La6Ga2BC (Cm)

La6Ga2BC was modelled from La3GaC (C2/m) by replacing 50% of the C by B in an ordered pattern.

How was it computed?
The geometry is from r2SCAN (VASP, 520 eV cutoff) under symmetry constraints. Values from PBEsol (VASP) and the machine-learned potential SevenNet-0 follow a separate relaxation.

Computing times, on virtual CPUs of a shared Intel Xeon server
Method | k-points | One run
r2SCAN (VASP) | 8×8×4 | 4 min on 16 CPUs
PBEsol (VASP) | 8×8×4 | 4.5 min on 8 CPUs
SevenNet-0 | n/a | under 1 s on 1 CPU
One run is the wall time to compute the 10-atom cell from scratch, at fixed geometry with those k-points, plus any analysis of its bands, orbitals and charges, which differs between methods.

The formation energy's elemental references include diamond-cubic C. The density of states is a broadened average over interpolated bands, and can be 20% or more from the value at the Fermi level itself.

Where are the atoms?
{"space_group": "Cm (No. 8)", "abc_angstrom": [15.716, 3.913, 8.929], "angles": [90, 93.84, 90], "sites": [["B", "2a", 0.7998, 0, 0.8447], ["C", "2a", 0.1983, 0, 0.1631], ["Ga", "2a", 0.5831, 0, 0.5576], ["Ga", "2a", 0.4162, 0, 0.4343], ["La", "2a", 0.9545, 0, 0.7225], ["La", "2a", 0.0495, 0, 0.2661], ["La", "2a", 0.7519, 0, 0.3417], ["La", "2a", 0.246, 0, 0.6531], ["La", "2a", 0.6509, 0, 0.971], ["La", "2a", 0.3497, 0, 0.0459]]}

What does the calculation predict?
Property | Method and value
Formation energy (eV/atom) | r2SCAN gives −0.313, PBEsol gives −0.209, SevenNet-0 gives −0.225
Volume per atom (Å³) | r2SCAN gives 27.39, PBEsol gives 25.75, SevenNet-0 gives 28.21
Bulk modulus (GPa) | SevenNet-0 gives 36
Density of states within 0.4 eV of E_F (states/eV per atom) | r2SCAN gives 0.81, PBEsol gives 0.89

It has no band gap in r2SCAN, and the states at the Fermi level are mainly La d.

What is known of its stability?
At 0 K, SevenNet-0 finds no imaginary vibration in a supercell of 80 atoms.